Orthorhombic Ba3MgO4 from first principles

This crystal was modelled from Ba3SrO4 (Cmmm) by replacing Sr by Mg.

The geometry is from r2SCAN (our DFT code, 500 eV cutoff) under symmetry constraints. Single-point runs followed with the hybrid HSE06 (our DFT code). Values from PBEsol (our DFT code) follow a separate relaxation.

Computing times, on virtual CPUs of a shared AMD EPYC server
Method | k-points | One run
r2SCAN (our DFT code) | 4×4×7 | 23 s on 1 CPU
PBEsol (our DFT code) | 4×4×7 | 18 s on 1 CPU
r2SCAN+D3(BJ) (our DFT code) | 4×4×7 | 15 s on 1 CPU
HSE06 (our DFT code) | 3×3×4 | 39 s on 1 CPU
DSH (VASP) | 3×3×4 | not given
One run is the wall time to compute the 8-atom cell from scratch, at fixed geometry with those k-points, plus any analysis of its bands, orbitals and charges, which differs between methods. One run of DSH (VASP) leaves out the run for its permittivity.

A machine-learned potential finds that this structure, once disturbed, distorts and gains at least 124 meV per atom.

data_Ba3MgO4
_symmetry_space_group_name_H-M 'Cmmm'
_symmetry_Int_Tables_number 65
_cell_length_a 7.474
_cell_length_b 10.335
_cell_length_c 3.886
_cell_angle_alpha 90
_cell_angle_beta 90
_cell_angle_gamma 90
loop_
_atom_site_label
_atom_site_fract_x
_atom_site_fract_y
_atom_site_fract_z
O1 0.2404 0 0.5
O2 0 0.3006 0
Mg1 0 0.5 0
Ba1 0 0 0
Ba2 0.25 0.25 0.5

Ba has 6 O at 2.58 to 3.11 Å; Mg has 6 O at 2.06 to 2.75 Å.

Property | r2SCAN | HSE06 | PBEsol
Band gap (eV) | 2.19 | 3.16 | 1.74
Formation energy (eV/atom) | −2.525 | n/a | −2.386
Volume per atom (Å³) | 18.76 | n/a | 18.26
Harmonic-mean electron mass (m_e) | 0.575 | n/a | 0.562
Harmonic-mean hole mass (m_e) | n/a | n/a | 0.82

In r2SCAN the gap is direct; the valence edge is mainly O p; the conduction edge is mainly Ba d. The hybrid DSH in the program VASP disagrees on the band gap, giving 4.53 eV.

At 0 K, r2SCAN finds it unstable, with imaginary vibration at the zone centre (down to 197i cm⁻¹).